Relaxed structures: B13N2

In B13N2, every N atom was replaced by O or P. Each began in the structure of B13N2, and the atoms and the lattice relaxed within its symmetry.

B13N2 (R-3m), unstable to distortion according to a learned potential, relaxed in r2SCAN (VASP):
{"group": "R-3m", "cell": {"a": 5.482, "c": 12.385}, "sites": [["B", "3a", 0, 0, 0], ["B", "18h", 0.0107, 0.5053, 0.8087], ["B", "18h", 0.1088, 0.2176, 0.3866], ["N", "6c", 0, 0, 0.1145]]}

B13N2 (R-3m), unstable to distortion according to a learned potential, relaxed in PBEsol (VASP):
{"group": "R-3m", "cell": {"a": 5.465, "c": 12.377}, "sites": [["B", "3a", 0, 0, 0], ["B", "18h", 0.0117, 0.5058, 0.8088], ["B", "18h", 0.109, 0.218, 0.3868], ["N", "6c", 0, 0, 0.1154]]}

B13N2 (R-3m), unstable to distortion according to a learned potential, relaxed in r2SCAN-L (VASP):
{"group": "R-3m", "cell": {"a": 5.481, "c": 12.397}, "sites": [["B", "3a", 0, 0, 0], ["B", "18h", 0.0103, 0.5052, 0.8089], ["B", "18h", 0.109, 0.218, 0.3865], ["N", "6c", 0, 0, 0.1147]]}

B13O2 (R-3m), unstable to distortion according to a learned potential, relaxed in PBEsol (VASP):
{"group": "R-3m", "cell": {"a": 5.45, "c": 12.794}, "sites": [["B", "3a", 0, 0, 0], ["B", "18h", 0.0114, 0.5057, 0.8106], ["B", "18h", 0.1099, 0.2197, 0.3869], ["O", "6c", 0, 0, 0.1518]]}

B13O2 (R-3m), unstable to distortion according to a learned potential, relaxed in r2SCAN-L (VASP):
{"group": "R-3m", "cell": {"a": 5.468, "c": 12.835}, "sites": [["B", "3a", 0, 0, 0], ["B", "18h", 0.0099, 0.5049, 0.8109], ["B", "18h", 0.1097, 0.2194, 0.3866], ["O", "6c", 0, 0, 0.1526]]}

B13P2 (R-3m), unstable to distortion according to a learned potential, relaxed in r2SCAN (VASP):
{"group": "R-3m", "cell": {"a": 6.072, "c": 12.648}, "sites": [["B", "3a", 0, 0, 0], ["B", "18h", 0.0291, 0.5145, 0.1906], ["B", "18h", 0.1026, 0.2051, 0.3825], ["P", "6c", 0, 0, 0.137]]}

B13P2 (R-3m), unstable to distortion according to a learned potential, relaxed in PBEsol (VASP):
{"group": "R-3m", "cell": {"a": 6.067, "c": 12.519}, "sites": [["B", "3a", 0, 0, 0], ["B", "18h", 0.0297, 0.5148, 0.1912], ["B", "18h", 0.1024, 0.2047, 0.382], ["P", "6c", 0, 0, 0.1398]]}

B13P2 (R-3m), unstable to distortion according to a learned potential, relaxed in r2SCAN-L (VASP):
{"group": "R-3m", "cell": {"a": 6.071, "c": 12.637}, "sites": [["B", "3a", 0, 0, 0], ["B", "18h", 0.0294, 0.5147, 0.1906], ["B", "18h", 0.1026, 0.2052, 0.3822], ["P", "6c", 0, 0, 0.1371]]}
